Relaxed structures: AgAlS2

In AgAlS2, one Ag atom in 8 was replaced by In, Sn or Bi. All runs used one cell of 32 atoms, in which the atoms and the lattice relaxed.

In substituting for Ag in AgAlS2 (I-42d), 1 in 8, relaxed in r2SCAN (our DFT code):
{"group": "I-4", "cell": {"a": 8.275, "c": 20.392}, "sites": [["Ag", "2a", 0, 0, 0], ["Ag", "2b", 0, 0, 0.5], ["Ag", "2d", 0, 0.5, 0.75], ["Ag", "8g", 0.2427, 0.7471, 0.8755], ["Al", "4e", 0, 0, 0.2524], ["Al", "4f", 0, 0.5, 0.004], ["Al", "8g", 0.2437, 0.2549, 0.8776], ["In", "2c", 0, 0.5, 0.25], ["S", "8g", 0.0219, 0.722, 0.5591], ["S", "8g", 0.0232, 0.7294, 0.0642], ["S", "8g", 0.0244, 0.2058, 0.3228], ["S", "8g", 0.0249, 0.2257, 0.811]]}

In substituting for Ag in AgAlS2 (I-42d), 1 in 8, relaxed in PBEsol (our DFT code):
{"group": "I-4", "cell": {"a": 8.113, "c": 20.68}, "sites": [["Ag", "2a", 0, 0, 0], ["Ag", "2b", 0, 0, 0.5], ["Ag", "2d", 0, 0.5, 0.75], ["Ag", "8g", 0.2427, 0.749, 0.8755], ["Al", "4e", 0, 0, 0.2521], ["Al", "4f", 0, 0.5, 0.0041], ["Al", "8g", 0.2426, 0.2561, 0.8778], ["In", "2c", 0, 0.5, 0.25], ["S", "8g", 0.0162, 0.7261, 0.5591], ["S", "8g", 0.0199, 0.734, 0.064], ["S", "8g", 0.0204, 0.23, 0.8111], ["S", "8g", 0.0208, 0.208, 0.3232]]}

In substituting for Ag in AgAlS2 (I-42d), 1 in 8, relaxed in BEEF-vdW (VASP):
{"group": "I-4", "cell": {"a": 8.412, "c": 20.509}, "sites": [["Ag", "2a", 0, 0, 0], ["Ag", "2b", 0, 0, 0.5], ["Ag", "2d", 0, 0.5, 0.75], ["Ag", "8g", 0.2433, 0.7473, 0.8753], ["Al", "4e", 0, 0, 0.2523], ["Al", "4f", 0, 0.5, 0.0038], ["Al", "8g", 0.244, 0.2547, 0.8775], ["In", "2c", 0, 0.5, 0.25], ["S", "8g", 0.0244, 0.7199, 0.5593], ["S", "8g", 0.0257, 0.7267, 0.0642], ["S", "8g", 0.0271, 0.2045, 0.3223], ["S", "8g", 0.0271, 0.2233, 0.8111]]}

In substituting for Ag in AgAlS2 (I-42d), 1 in 8, relaxed in r2SCAN+rVV10 (our DFT code):
{"group": "I-4", "cell": {"a": 8.252, "c": 20.235}, "sites": [["Ag", "2a", 0, 0, 0], ["Ag", "2b", 0, 0, 0.5], ["Ag", "2d", 0, 0.5, 0.75], ["Ag", "8g", 0.2419, 0.7469, 0.8754], ["Al", "4e", 0, 0, 0.2525], ["Al", "4f", 0, 0.5, 0.0043], ["Al", "8g", 0.2435, 0.255, 0.8776], ["In", "2c", 0, 0.5, 0.25], ["S", "8g", 0.0212, 0.7225, 0.559], ["S", "8g", 0.0224, 0.7304, 0.0644], ["S", "8g", 0.0234, 0.2062, 0.3232], ["S", "8g", 0.0245, 0.2263, 0.8108]]}

In substituting for Ag in AgAlS2 (I-42d), 1 in 8, relaxed in HSE06 (our DFT code):
{"group": "I-4", "cell": {"a": 8.287, "c": 20.52}, "sites": [["Ag", "2a", 0, 0, 0], ["Ag", "2b", 0, 0, 0.5], ["Ag", "2d", 0, 0.5, 0.75], ["Ag", "8g", 0.2437, 0.7475, 0.8757], ["Al", "4e", 0, 0, 0.2521], ["Al", "4f", 0, 0.5, 0.0038], ["Al", "8g", 0.2437, 0.2549, 0.8775], ["In", "2c", 0, 0.5, 0.25], ["S", "8g", 0.0227, 0.7214, 0.5593], ["S", "8g", 0.0242, 0.7284, 0.0641], ["S", "8g", 0.0252, 0.225, 0.8112], ["S", "8g", 0.0255, 0.2051, 0.3224]]}

Sn substituting for Ag in AgAlS2 (I-42d), 1 in 8, spin-polarized, relaxed in r2SCAN (our DFT code):
{"group": "I-4", "cell": {"a": 8.287, "c": 20.257}, "sites": [["Ag", "2a", 0, 0, 0], ["Ag", "2b", 0, 0, 0.5], ["Ag", "2d", 0, 0.5, 0.75], ["Ag", "8g", 0.2478, 0.2495, 0.1248], ["Al", "4e", 0, 0, 0.2479], ["Al", "4f", 0, 0.5, 0.0014], ["Al", "8g", 0.2461, 0.2532, 0.877], ["S", "8g", 0.0209, 0.7249, 0.5611], ["S", "8g", 0.0235, 0.2278, 0.813], ["S", "8g", 0.0244, 0.7274, 0.0628], ["S", "8g", 0.0255, 0.2082, 0.3175], ["Sn", "2c", 0, 0.5, 0.25]]}

Sn substituting for Ag in AgAlS2 (I-42d), 1 in 8, spin-polarized, relaxed in PBEsol (our DFT code):
{"group": "I-4", "cell": {"a": 8.131, "c": 20.533}, "sites": [["Ag", "2a", 0, 0, 0], ["Ag", "2b", 0, 0, 0.5], ["Ag", "2d", 0, 0.5, 0.75], ["Ag", "8g", 0.2469, 0.2478, 0.1251], ["Al", "4e", 0, 0, 0.2478], ["Al", "4f", 0, 0.5, 0.0016], ["Al", "8g", 0.2449, 0.2543, 0.8774], ["S", "8g", 0.0154, 0.7288, 0.561], ["S", "8g", 0.0195, 0.2325, 0.8126], ["S", "8g", 0.0203, 0.7318, 0.063], ["S", "8g", 0.0211, 0.2097, 0.3186], ["Sn", "2c", 0, 0.5, 0.25]]}

Sn substituting for Ag in AgAlS2 (I-42d), 1 in 8, spin-polarized, relaxed in BEEF-vdW (VASP):
{"group": "I-4", "cell": {"a": 8.414, "c": 20.485}, "sites": [["Ag", "2a", 0, 0, 0], ["Ag", "2b", 0, 0, 0.5], ["Ag", "2d", 0, 0.5, 0.75], ["Ag", "8g", 0.2475, 0.7515, 0.8753], ["Al", "4e", 0, 0, 0.2483], ["Al", "4f", 0, 0.5, 0.0013], ["Al", "8g", 0.2459, 0.253, 0.8771], ["S", "8g", 0.0236, 0.7226, 0.5611], ["S", "8g", 0.0265, 0.7247, 0.0629], ["S", "8g", 0.0267, 0.225, 0.8127], ["S", "8g", 0.0277, 0.2081, 0.3172], ["Sn", "2c", 0, 0.5, 0.25]]}

Sn substituting for Ag in AgAlS2 (I-42d), 1 in 8, spin-polarized, relaxed in r2SCAN+rVV10 (our DFT code):
{"group": "I-4", "cell": {"a": 8.275, "c": 20.06}, "sites": [["Ag", "2a", 0, 0, 0], ["Ag", "2b", 0, 0, 0.5], ["Ag", "2d", 0, 0.5, 0.75], ["Ag", "8g", 0.2485, 0.2509, 0.125], ["Al", "4e", 0, 0, 0.2475], ["Al", "4f", 0, 0.5, 0.0019], ["Al", "8g", 0.2455, 0.2539, 0.8772], ["S", "8g", 0.02, 0.7252, 0.5607], ["S", "8g", 0.0223, 0.2288, 0.8132], ["S", "8g", 0.0237, 0.7283, 0.0631], ["S", "8g", 0.0261, 0.2075, 0.3176], ["Sn", "2c", 0, 0.5, 0.25]]}

Bi substituting for Ag in AgAlS2 (I-42d), 1 in 8, relaxed in r2SCAN (our DFT code) (doubtful: the cells may differ in a second way, such as a distortion that only some of them made, so their differences needn't come from the stated change):
32
Lattice="-5.761 -5.7309 -0.0013 -5.9101 5.8801 -0.0788 5.763 -0.0039 -10.1995" pbc="T T T"
Ag -0.019 0.151 -10.212
Ag -5.446 0.332 -10.17
S 3.613 1.133 -9.331
S -1.865 1.561 -9.026
S 1.559 -1.503 -8.89
S -4.144 -1.439 -8.875
Bi 0.138 -3.646 -7.936
Al -2.953 0.093 -7.685
Ag -0.172 2.873 -7.662
Al 2.695 0.036 -7.618
S -1.441 -1.011 -6.471
S -1.543 4.843 -6.55
S 1.397 1.317 -6.312
S -4.175 1.208 -6.12
Ag -2.843 -2.622 -5.124
Al -0.104 0.128 -5.103
Al -5.924 0.176 -5.075
Ag -2.84 3.248 -5.003
S -4.753 -1.326 -3.868
S -7.185 1.621 -3.906
S -4.835 4.499 -3.942
S -1.323 1.529 -3.804
Ag -8.7 -0.089 -2.653
Al -5.843 -2.802 -2.556
Al -5.995 3.059 -2.623
Ag -2.933 -0.087 -2.528
S -4.191 -3.944 -1.537
S -4.504 1.823 -1.471
S -7.264 -1.641 -1.215
S -1.378 -1.591 -1.16
Al -3.096 2.918 -0.091
Al -2.897 -2.852 -0.033

Bi substituting for Ag in AgAlS2 (I-42d), 1 in 8, relaxed in PBEsol (our DFT code) (doubtful: the cells may differ in a second way, such as a distortion that only some of them made, so their differences needn't come from the stated change):
32
Lattice="-5.6448 -5.6304 -0.03 -5.7715 5.7571 -0.0675 5.6222 -0.0303 -10.2959" pbc="T T T"
Ag -0.036 0.083 -10.311
Ag -5.365 0.271 -10.264
S 3.561 1.032 -9.461
S -1.775 1.5 -9.12
S -4.112 -1.47 -8.982
S 1.441 -1.496 -8.959
Bi 0.115 -3.673 -7.972
Al -2.928 0.079 -7.786
Al 2.618 0.032 -7.693
Ag -0.183 2.773 -7.712
S -1.381 -1.06 -6.601
S -1.47 4.711 -6.621
S 1.38 1.345 -6.356
S -4.01 1.199 -6.119
Ag -2.761 -2.552 -5.198
Al -0.127 0.121 -5.179
Al -5.789 0.167 -5.131
Ag -2.743 3.23 -5.047
S -7.094 1.572 -3.954
S -4.709 4.389 -3.984
S -4.601 -1.336 -3.925
S -1.352 1.491 -3.843
Ag -8.539 -0.115 -2.721
Al -5.727 -2.775 -2.602
Ag -2.88 -0.107 -2.568
Al -5.883 2.972 -2.645
S -4.119 -3.941 -1.53
S -4.408 1.713 -1.486
S -7.119 -1.569 -1.269
S -1.362 -1.524 -1.179
Al -3.029 2.851 -0.105
Al -2.862 -2.799 -0.024

Bi substituting for Ag in AgAlS2 (I-42d), 1 in 8, relaxed in BEEF-vdW (VASP) (doubtful: the cells may differ in a second way, such as a distortion that only some of them made, so their differences needn't come from the stated change):
32
Lattice="-5.8797 -5.8429 0.0322 -6.0168 5.9804 -0.0619 5.9189 0.0181 -10.2608" pbc="T T T"
Ag -5.357 0.469 -10.118
S 3.738 1.21 -9.31
S 1.678 -1.489 -8.974
S -1.909 1.6 -9.037
S -4.173 -1.466 -8.898
Bi 0.179 -3.6 -7.969
Al -3.007 0.1 -7.704
Ag -0.13 2.941 -7.716
Al 2.783 0.039 -7.649
S -1.571 4.925 -6.552
S -1.486 -1.007 -6.477
S 1.429 1.29 -6.342
S -4.291 1.194 -6.149
Ag -2.906 -2.69 -5.143
Al -0.097 0.118 -5.118
Al -6.041 0.158 -5.064
Ag -2.918 3.281 -5.02
S -7.278 1.64 -3.887
S -4.943 4.567 -3.931
S -4.866 -1.347 -3.849
S -1.307 1.555 -3.823
Ag -8.839 -0.125 -2.636
Al -6.091 3.105 -2.596
Al -5.95 -2.859 -2.543
Ag -2.939 -0.115 -2.526
S -4.227 -3.974 -1.585
S -4.564 1.863 -1.46
S -7.396 -1.731 -1.168
S -1.372 -1.65 -1.13
Al -3.142 2.953 -0.07
Al -2.94 -2.899 -0.042
Ag -5.941 0.196 -0.015

Bi substituting for Ag in AgAlS2 (I-42d), 1 in 8, relaxed in r2SCAN+rVV10 (our DFT code) (doubtful: the cells may differ in a second way, such as a distortion that only some of them made, so their differences needn't come from the stated change):
32
Lattice="-5.7276 -5.6938 -0.007 -5.8984 5.8647 -0.1043 5.7128 0.0027 -10.0976" pbc="T T T"
Ag -0.005 0.172 -10.107
Ag -5.46 0.328 -10.135
S 3.56 1.127 -9.278
S -1.886 1.569 -8.977
S 1.5 -1.501 -8.775
S -4.173 -1.413 -8.796
Bi 0.101 -3.668 -7.837
Al -2.962 0.11 -7.628
Ag -0.211 2.836 -7.587
Al 2.657 0.054 -7.546
S -1.42 -1 -6.462
S -1.541 4.857 -6.541
S 1.39 1.353 -6.237
S -4.144 1.242 -6.055
Ag -2.807 -2.554 -5.06
Al -0.116 0.145 -5.068
Al -5.91 0.214 -5.048
Ag -2.805 3.282 -4.975
S -4.837 4.493 -3.95
S -4.752 -1.308 -3.859
S -7.199 1.632 -3.886
S -1.354 1.526 -3.772
Ag -8.687 -0.099 -2.642
Al -5.991 3.062 -2.625
Al -5.831 -2.776 -2.539
Ag -2.938 -0.112 -2.518
S -4.172 -3.916 -1.54
S -4.491 1.826 -1.497
S -7.229 -1.595 -1.204
S -1.37 -1.563 -1.139
Al -3.098 2.918 -0.106
Al -2.893 -2.828 -0.026

Bi substituting for Ag in AgAlS2 (I-42d), 1 in 8, relaxed in HSE06 (our DFT code) (doubtful: the cells may differ in a second way, such as a distortion that only some of them made, so their differences needn't come from the stated change):
32
Lattice="-5.7755 -5.7524 -0.0064 -5.9026 5.8797 -0.0515 5.7862 -0.0218 -10.2886" pbc="T T T"
Ag -0.04 0.099 -10.302
Ag -5.453 0.29 -10.234
S 3.656 1.129 -9.373
S -1.837 1.537 -9.07
S -4.11 -1.465 -8.952
S 1.608 -1.518 -8.973
Bi 0.184 -3.643 -8.028
Al 2.722 0.017 -7.677
Al -2.936 0.064 -7.74
Ag -0.143 2.895 -7.724
S -1.533 4.822 -6.553
S -1.443 -1.038 -6.497
S 1.398 1.277 -6.376
S -4.183 1.165 -6.182
Ag -2.864 -2.685 -5.197
Al -5.918 0.141 -5.1
Al -0.094 0.1 -5.138
Ag -2.868 3.197 -5.046
S -4.74 -1.347 -3.884
S -7.151 1.605 -3.923
S -4.815 4.487 -3.931
S -1.29 1.522 -3.836
Ag -8.707 -0.055 -2.655
Al -5.844 -2.822 -2.582
Al -5.982 3.046 -2.617
Ag -2.931 -0.053 -2.536
S -4.21 -3.957 -1.523
S -4.505 1.815 -1.435
S -7.281 -1.675 -1.241
S -1.393 -1.619 -1.186
Al -3.082 2.916 -0.075
Al -2.9 -2.868 -0.029
